Relaxed structures: Au5Zn4Al

Films of Au5Zn4Al with (110) faces were cut to different thicknesses. Each has the bulk's composition, and bare surfaces. The in-plane lattice was held at the bulk's, and all atoms relaxed.

Au5Zn4Al (P4/mmm), relaxed in PBEsol:
{"group": "P4/mmm", "cell": {"a": 3.157, "c": 15.474}, "sites": [["Al", "1d", 0.5, 0.5, 0.5], ["Au", "1a", 0, 0, 0], ["Au", "2g", 0, 0, 0.1992], ["Au", "2g", 0, 0, 0.4011], ["Zn", "2h", 0.5, 0.5, 0.0992], ["Zn", "2h", 0.5, 0.5, 0.2975]]}

The (110) surface of Au5Zn4Al (P4/mmm), 4.5 Å film, relaxed in r2SCAN:
20
Lattice="15.5675 0 0 0 4.4895 0 0 0 15.2318" pbc="T T F"
Au 3.394 2.245 6.323
Au 12.174 2.245 6.323
Zn 4.842 0 6.39
Zn 10.726 0 6.39
Au 6.329 2.245 6.373
Au 9.239 2.245 6.373
Al 7.784 0 6.533
Zn 1.909 0 6.654
Zn 13.658 0 6.654
Au 0 2.245 6.748
Au 0 0 8.484
Zn 1.909 2.245 8.578
Zn 13.658 2.245 8.578
Al 7.784 2.245 8.699
Zn 4.842 2.245 8.842
Zn 10.726 2.245 8.842
Au 3.394 0 8.909
Au 6.329 0 8.859
Au 9.239 0 8.859
Au 12.174 0 8.909

The (110) surface of Au5Zn4Al (P4/mmm), 4.5 Å film, relaxed in PBEsol:
20
Lattice="15.4677 0 0 0 4.4659 0 0 0 15.2318" pbc="T T F"
Zn 4.761 0 6.443
Zn 10.706 0 6.443
Au 3.298 2.233 6.41
Au 6.274 2.233 6.411
Au 9.193 2.233 6.411
Au 12.17 2.233 6.41
Al 7.734 0 6.504
Zn 1.775 0 6.592
Zn 13.693 0 6.592
Au 0 2.233 6.682
Au 0 0 8.55
Zn 1.775 2.233 8.64
Zn 13.693 2.233 8.64
Al 7.734 2.233 8.727
Au 3.298 0 8.822
Au 6.274 0 8.821
Au 9.193 0 8.821
Au 12.17 0 8.822
Zn 4.761 2.233 8.789
Zn 10.706 2.233 8.789

The (110) surface of Au5Zn4Al (P4/mmm), 6.7 Å film, relaxed in r2SCAN:
30
Lattice="15.5675 0 0 0 4.4895 0 0 0 17.4636" pbc="T T F"
Al 7.784 0 6.24
Au 6.337 2.245 6.182
Au 9.23 2.245 6.182
Zn 4.852 0 6.254
Zn 10.716 0 6.254
Au 3.326 2.245 6.521
Au 12.242 2.245 6.521
Zn 1.714 0 6.635
Zn 13.853 0 6.635
Au 0 2.245 6.754
Au 0 0 8.732
Au 3.483 0 8.732
Au 6.379 0 8.732
Au 9.188 0 8.732
Au 12.085 0 8.732
Zn 1.806 2.245 8.732
Zn 4.962 2.245 8.732
Al 7.784 2.245 8.732
Zn 10.605 2.245 8.732
Zn 13.762 2.245 8.732
Au 0 2.245 10.71
Zn 1.714 0 10.828
Zn 13.853 0 10.828
Au 3.326 2.245 10.943
Au 12.242 2.245 10.943
Zn 4.852 0 11.21
Al 7.784 0 11.224
Zn 10.716 0 11.21
Au 6.337 2.245 11.281
Au 9.23 2.245 11.281

The (110) surface of Au5Zn4Al (P4/mmm), 6.7 Å film, relaxed in PBEsol:
30
Lattice="15.4677 0 0 0 4.4659 0 0 0 17.4636" pbc="T T F"
Au 6.285 2.233 6.248
Au 9.183 2.233 6.248
Zn 4.797 0 6.299
Al 7.734 0 6.26
Zn 10.671 0 6.299
Au 3.28 2.233 6.55
Au 12.188 2.233 6.55
Zn 1.682 0 6.619
Zn 13.786 0 6.619
Au 0 2.233 6.749
Au 0 0 8.732
Au 3.422 0 8.732
Au 6.328 0 8.732
Au 9.14 0 8.732
Au 12.045 0 8.732
Zn 1.76 2.233 8.732
Zn 4.905 2.233 8.732
Al 7.734 2.233 8.732
Zn 10.563 2.233 8.732
Zn 13.708 2.233 8.732
Au 0 2.233 10.715
Zn 1.682 0 10.844
Zn 13.786 0 10.844
Au 3.28 2.233 10.914
Au 12.188 2.233 10.914
Zn 4.797 0 11.164
Al 7.734 0 11.203
Zn 10.671 0 11.164
Au 6.285 2.233 11.216
Au 9.183 2.233 11.216

The (110) surface of Au5Zn4Al (P4/mmm), 8.9 Å film, relaxed in r2SCAN:
40
Lattice="15.5675 0 0 0 4.4895 0 0 0 19.6953" pbc="T T F"
Au 6.241 2.245 6.258
Au 9.326 2.245 6.258
Zn 4.671 0 6.411
Al 7.784 0 6.379
Zn 10.897 0 6.411
Zn 1.577 0 6.55
Zn 13.991 0 6.55
Au 3.086 2.245 6.464
Au 12.482 2.245 6.464
Au 0 2.245 6.598
Al 7.784 2.245 8.439
Zn 4.774 2.245 8.518
Zn 10.794 2.245 8.518
Zn 1.638 2.245 8.698
Zn 13.929 2.245 8.698
Au 0 0 8.84
Au 3.287 0 8.849
Au 12.28 0 8.849
Au 6.334 0 8.855
Au 9.234 0 8.855
Au 3.287 2.245 10.847
Au 6.334 2.245 10.84
Au 9.234 2.245 10.84
Au 12.28 2.245 10.847
Au 0 2.245 10.855
Zn 1.638 0 10.998
Zn 13.929 0 10.998
Zn 4.774 0 11.178
Zn 10.794 0 11.178
Al 7.784 0 11.257
Au 0 0 13.097
Zn 1.577 2.245 13.146
Zn 13.991 2.245 13.146
Au 3.086 0 13.231
Au 12.482 0 13.231
Zn 4.671 2.245 13.285
Al 7.784 2.245 13.316
Zn 10.897 2.245 13.285
Au 6.241 0 13.438
Au 9.326 0 13.438

The (110) surface of Au5Zn4Al (P4/mmm), 8.9 Å film, relaxed in PBEsol:
40
Lattice="15.4677 0 0 0 4.4659 0 0 0 19.6953" pbc="T T F"
Au 6.198 2.233 6.312
Au 9.27 2.233 6.312
Zn 4.628 0 6.437
Al 7.734 0 6.377
Zn 10.84 0 6.437
Au 3.068 2.233 6.489
Au 12.4 2.233 6.489
Zn 1.561 0 6.553
Zn 13.906 0 6.553
Au 0 2.233 6.602
Al 7.734 2.233 8.486
Zn 4.722 2.233 8.552
Zn 10.746 2.233 8.552
Zn 1.612 2.233 8.699
Zn 13.855 2.233 8.699
Au 0 0 8.839
Au 3.233 0 8.847
Au 6.278 0 8.846
Au 9.19 0 8.846
Au 12.235 0 8.847
Au 3.233 2.233 10.848
Au 6.278 2.233 10.85
Au 9.19 2.233 10.85
Au 12.235 2.233 10.848
Au 0 2.233 10.856
Zn 1.612 0 10.997
Zn 13.855 0 10.997
Zn 4.722 0 11.144
Zn 10.746 0 11.144
Al 7.734 0 11.209
Au 0 0 13.093
Zn 1.561 2.233 13.143
Zn 13.906 2.233 13.143
Au 3.068 0 13.206
Au 12.4 0 13.206
Zn 4.628 2.233 13.258
Al 7.734 2.233 13.318
Zn 10.84 2.233 13.258
Au 6.198 0 13.383
Au 9.27 0 13.383
